Ag2Mn2B2O7 (P-31c)

The starting structure is that of Na2Al2B2O7 (P-31c), with Al replaced by Mn, and Na replaced by Ag.

Method
VASP relaxed the atoms and the lattice in PBE+U, with PBE PAW potentials (B, O, Mn_pv, Ag), a 520 eV cutoff, Gaussian smearing of 0.05 eV, U = 3.9 eV on Mn d and 5×5×2 k-points along the computed cell's own vectors. r2SCAN was run once at that geometry, with no U, from the same starting spins. The spins are collinear and spin–orbit coupling is left out, so no moment has an orbital part. An atom's moment is the part within a sphere round it, so the atoms' moments needn't add up to the cell's. In a test, such moments on V to Ni lay typically 0.2 to 0.4 μB from measured ordered moments. In a test, a search of spin orders like the one below ended with antiparallel spins for three in four known antiferromagnets, and with parallel ones for seven in eight ferromagnets.

Computing times, on virtual CPUs of a shared Intel Xeon server
Method | k-points | Work | Runs | Total CPU time
PBE+U (VASP) | 5×5×2 | 1 cell of 26 atoms, relaxed | 6 | 3.2 h
r2SCAN (VASP) | 5×5×2 | 1 cell of 26 atoms, fixed geometry | 1 | 54 min
A total includes any relaxation, mostly from another method's geometry, and further runs for band edges, spin states, other properties or references, whose cells and meshes can differ.

A machine-learned potential finds that the relaxed structure, once disturbed, distorts and gains about 26 meV per atom or more. In a metal, r2SCAN tends to overstate moments. The PBE+U formation energy is against the pure elements, each relaxed by the same method but with no U on Mn. It includes the fitted corrections of Wang et al. (2021) that the Materials Project uses: −0.687 eV for each O and −1.668 eV for each Mn. In a test on known compounds, such values lay typically 0.05 eV per atom from measured enthalpies, and over 0.18 in one case of ten. It doesn't show whether the crystal is stable against other compounds.

Structure
The crystal is trigonal (P-31c). Its 26-atom cell in POSCAR format:
Ag2Mn2B2O7
1.0
5.1082 0 0
-2.5541 4.4238 0
0 0 15.3387
B O Mn Ag
4 14 4 4
Direct
0.6667 0.3333 0.8989
0.3333 0.6667 0.3989
0.3333 0.6667 0.1011
0.6667 0.3333 0.6011
0.9288 0.6124 0.8994
0.3876 0.0712 0.6006
0.9288 0.3163 0.6006
0.3163 0.3876 0.3994
0.0712 0.6837 0.3994
0.6837 0.0712 0.8994
0.6124 0.6837 0.1006
0.0712 0.3876 0.1006
0.3163 0.9288 0.1006
0.6837 0.6124 0.6006
0.3876 0.3163 0.8994
0.6124 0.9288 0.3994
0.6667 0.3333 0.25
0.3333 0.6667 0.75
0.3333 0.6667 0.6289
0.6667 0.3333 0.1289
0.3333 0.6667 0.8711
0.6667 0.3333 0.3711
0 0 0.25
0 0 0.5
0 0 0
0 0 0.75

Spin moments in μB, in the same order of atoms:
PBE+U: 0.02 0.02 0.02 0.02 −0.07 −0.07 −0.07 −0.07 −0.07 −0.07 −0.07 −0.07 −0.07 −0.07 −0.07 −0.07 −0.14 −0.14 4.20 4.20 4.20 4.20 0.01 −0.26 −0.26 0.01
r2SCAN: 0.03 0.03 0.03 0.03 −0.03 −0.03 −0.03 −0.03 −0.03 −0.03 −0.03 −0.03 −0.03 −0.03 −0.03 −0.03 −0.05 −0.05 3.97 3.97 3.97 3.97 0.01 −0.20 −0.20 0.01

Results
Property | Method and value
Net spin moment of the 26-atom cell | PBE+U gives 16.00 μB, r2SCAN gives 16.00 μB
Formation energy | PBE+U gives −1.770 eV/atom
Volume | PBE+U gives 13.33 Å³ per atom

In PBE+U the state given has parallel spins, and no gap or one of under 0.1 eV. Its spins started with sizes of 5 μB on Mn. The crystal was first relaxed from a start with parallel spins, and two other patterns of signs were then tried at that geometry. The first state is the one given. The nearest other had antiparallel spins that cancel, and lay 41 meV per atom of Mn above it. An order that wasn't tried may lie lower. The relaxation kept the symmetry of the atoms and their starting spins. Any distortions of under 0.02 Å were then averaged out.